Relaxed structures: La2Ir4ZnGe3

One point defect at a time was put into La2Ir4ZnGe3: La vacancy; Ir vacancy (site 1 of 3); H interstitial. The perfect cell has 30 atoms. Its lattice was held, and the atoms relaxed.

La2Ir4ZnGe3 (P-4m2), relaxed in r2SCAN:
{"group": "P-4m2", "cell": {"a": 4.245, "c": 10.336}, "sites": [["Ge", "1d", 0, 0, 0.5], ["Ge", "2g", 0, 0.5, 0.1278], ["Ir", "1a", 0, 0, 0], ["Ir", "1b", 0.5, 0.5, 0], ["Ir", "2g", 0, 0.5, 0.3671], ["La", "2g", 0, 0.5, 0.7459], ["Zn", "1c", 0.5, 0.5, 0.5]]}

La2Ir4ZnGe3 (P-4m2), relaxed in PBEsol:
{"group": "P-4m2", "cell": {"a": 4.207, "c": 10.321}, "sites": [["Ge", "1d", 0, 0, 0.5], ["Ge", "2g", 0, 0.5, 0.1286], ["Ir", "1a", 0, 0, 0], ["Ir", "1b", 0.5, 0.5, 0], ["Ir", "2g", 0, 0.5, 0.3662], ["La", "2g", 0, 0.5, 0.7458], ["Zn", "1c", 0.5, 0.5, 0.5]]}

A neutral La vacancy in La2Ir4ZnGe3 (P-4m2), 30-atom cell, relaxed in r2SCAN:
29
Lattice="4.2453 4.2453 0 -8.4906 4.2453 0 0 0 10.3359" pbc="T T T"
Ir -2.124 2.12 0.01
Ir 2.124 2.125 0.01
Ir -4.245 4.245 0.015
Ir 0.006 4.248 0.008
Ir 4.239 4.242 0.008
Ir -2.123 6.368 0.007
Ge -2.094 4.224 1.335
Ge 2.123 4.245 1.326
Ge -6.396 4.266 1.335
La -4.225 2.117 2.625
La -4.266 6.374 2.625
Ir -6.338 4.214 3.808
Ir 2.123 4.245 3.787
Ir -2.152 4.277 3.808
Ge -0.007 0.093 5.095
Zn -2.014 2.126 5.086
Zn 2.014 2.12 5.086
Ge 0.007 4.152 5.095
Ge -4.245 4.245 5.193
Zn -2.123 6.368 5.206
Ir 0.076 6.294 6.508
Ir -4.321 6.442 6.508
Ir 0 2.123 6.619
La -6.363 4.238 7.718
La 2.123 4.245 7.722
La -2.128 4.253 7.718
Ge -4.24 2.12 9.029
Ge -4.251 6.37 9.029
Ge 0 2.123 9.078

A neutral La vacancy in La2Ir4ZnGe3 (P-4m2), 30-atom cell, relaxed in PBEsol:
29
Lattice="4.2072 4.2072 0 -8.4143 4.2072 0 0 0 10.3208" pbc="T T T"
Ir -2.106 2.099 0.002
Ir 2.106 2.108 0.002
Ir -4.207 4.207 0.019
Ir 0.007 4.211 -0.001
Ir 4.2 4.204 -0.001
Ir -2.104 6.311 0.01
Ge -6.342 4.232 1.341
Ge -2.072 4.183 1.341
Ge 2.104 4.207 1.334
La -4.189 2.095 2.619
La -4.225 6.319 2.619
Ir -6.263 4.168 3.797
Ir -2.152 4.247 3.797
Ir 2.104 4.207 3.775
Ge 0.002 0.094 5.079
Zn -2.008 2.11 5.083
Zn 2.008 2.098 5.083
Ge -0.002 4.114 5.079
Ge -4.207 4.207 5.208
Zn -2.104 6.311 5.212
Ir 0.076 6.226 6.51
Ir -4.284 6.396 6.51
Ir 0 2.104 6.607
La -6.307 4.201 7.714
La -2.107 4.213 7.714
La 2.104 4.207 7.712
Ge -4.206 2.105 9.004
Ge 0 2.104 9.048
Ge -4.208 6.309 9.004

A neutral Ir vacancy (site 1 of 3) in La2Ir4ZnGe3 (P-4m2), 30-atom cell, relaxed in r2SCAN:
{"group": "C222", "cell": {"a": 6.004, "b": 18.011, "c": 10.336}, "sites": [["Ge", "2d", 0, 0, 0.5], ["Ge", "4h", 0, 0.3406, 0.5], ["Ge", "4k", 0.25, 0.25, 0.136], ["Ge", "8l", 0.2362, 0.083, 0.8864], ["Ir", "2b", 0, 0.5, 0], ["Ir", "4g", 0, 0.1727, 0], ["Ir", "4g", 0, 0.3326, 0], ["Ir", "4k", 0.25, 0.25, 0.378], ["Ir", "8l", 0.2443, 0.0794, 0.6434], ["La", "4k", 0.25, 0.25, 0.7385], ["La", "8l", 0.2411, 0.4161, 0.2438], ["Zn", "2c", 0, 0.5, 0.5], ["Zn", "4h", 0, 0.1605, 0.5]]}

A neutral Ir vacancy (site 1 of 3) in La2Ir4ZnGe3 (P-4m2), 30-atom cell, relaxed in PBEsol:
{"group": "C222", "cell": {"a": 5.95, "b": 17.849, "c": 10.321}, "sites": [["Ge", "2d", 0, 0, 0.5], ["Ge", "4h", 0, 0.3408, 0.5], ["Ge", "4k", 0.25, 0.25, 0.1375], ["Ge", "8l", 0.2318, 0.0819, 0.8872], ["Ir", "2b", 0, 0.5, 0], ["Ir", "4g", 0, 0.1734, 0], ["Ir", "4g", 0, 0.3329, 0], ["Ir", "4k", 0.25, 0.25, 0.3776], ["Ir", "8l", 0.2437, 0.0792, 0.6451], ["La", "4k", 0.25, 0.25, 0.7383], ["La", "8l", 0.2386, 0.4159, 0.2446], ["Zn", "2c", 0, 0.5, 0.5], ["Zn", "4h", 0, 0.1602, 0.5]]}

A neutral H interstitial in La2Ir4ZnGe3 (P-4m2), 30-atom cell, relaxed in r2SCAN:
31
Lattice="4.2453 4.2453 0 -8.4906 4.2453 0 0 0 10.3359" pbc="T T T"
Ir -0.014 0.03 0.005
Ir -2.138 2.146 0.005
Ir 2.102 2.146 0.018
Ir -4.263 4.263 0.023
Ir -0.015 4.266 0.002
Ir -2.139 6.389 0.013
Ge -6.388 4.271 1.332
Ge -2.131 4.26 1.324
Ge 2.107 4.273 1.324
La -4.247 6.401 2.611
La -0.022 6.377 2.643
La -0.01 2.146 2.654
Ir -6.333 4.249 3.801
Ir -2.209 4.233 3.787
Ir 2.118 4.324 3.785
Ge -0.032 4.28 5.13
Zn -6.3 6.413 5.066
Ge 0.001 0.018 5.163
Zn -2.122 2.159 5.25
Ge -4.265 4.263 5.235
Zn -2.159 6.359 5.154
Ir 0.065 2.177 6.532
Ir -0.063 6.336 6.562
Ir -4.226 6.418 6.579
H 1.707 2.15 6.873
La -6.352 4.202 7.722
La -2.154 4.252 7.714
La 2.141 4.348 7.713
Ge -4.262 2.138 9.032
Ge -0.012 2.157 9.033
Ge -4.27 6.387 9.037
